Relaxed structures: Zr4Al3C6

In Zr4Al3C6, every Zr atom was replaced by Nb or Hf. Each began in the structure of Zr4Al3C6, and the atoms and the lattice relaxed within its symmetry.

Nb4Al3C6 (P63/mmc), relaxed in r2SCAN (VASP):
{"group": "P6_3/mmc", "cell": {"a": 3.245, "c": 31.937}, "sites": [["Al", "2c", "1/3", "2/3", 0.25], ["Al", "4f", "1/3", "2/3", 0.6865], ["C", "2a", 0, 0, 0], ["C", "2d", "1/3", "2/3", 0.75], ["C", "4f", "1/3", "2/3", 0.165], ["C", "4f", "1/3", "2/3", 0.5795], ["Nb", "4e", 0, 0, 0.1168], ["Nb", "4f", "1/3", "2/3", 0.0419]]}

Hf4Al3C6 (P63/mmc), relaxed in r2SCAN (VASP) (doubtful):
{"group": "P6_3/mmc", "cell": {"a": 3.31, "c": 32.675}, "sites": [["Al", "2c", "1/3", "2/3", 0.25], ["Al", "4f", "1/3", "2/3", 0.6884], ["C", "2a", 0, 0, 0], ["C", "2d", "1/3", "2/3", 0.75], ["C", "4f", "1/3", "2/3", 0.1669], ["C", "4f", "1/3", "2/3", 0.5825], ["Hf", "4e", 0, 0, 0.1195], ["Hf", "4f", "1/3", "2/3", 0.0397]]}

Nb4Al3C6 (P63/mmc), held on the lattice of Zr4Al3C6, relaxed in r2SCAN (VASP):
{"group": "P6_3/mmc", "cell": {"a": 3.348, "c": 33.04}, "sites": [["Al", "2c", "1/3", "2/3", 0.25], ["Al", "4f", "1/3", "2/3", 0.6848], ["C", "2a", 0, 0, 0], ["C", "2d", "1/3", "2/3", 0.75], ["C", "4f", "1/3", "2/3", 0.1633], ["C", "4f", "1/3", "2/3", 0.5786], ["Nb", "4e", 0, 0, 0.1147], ["Nb", "4f", "1/3", "2/3", 0.0416]]}

Nb4Al3C6 (P63/mmc), held on the lattice of Zr4Al3C6, relaxed in PBEsol (VASP):
{"group": "P6_3/mmc", "cell": {"a": 3.332, "c": 32.826}, "sites": [["Al", "2c", "1/3", "2/3", 0.25], ["Al", "4f", "1/3", "2/3", 0.6841], ["C", "2a", 0, 0, 0], ["C", "2d", "1/3", "2/3", 0.75], ["C", "4f", "1/3", "2/3", 0.1619], ["C", "4f", "1/3", "2/3", 0.578], ["Nb", "4e", 0, 0, 0.1142], ["Nb", "4f", "1/3", "2/3", 0.0411]]}
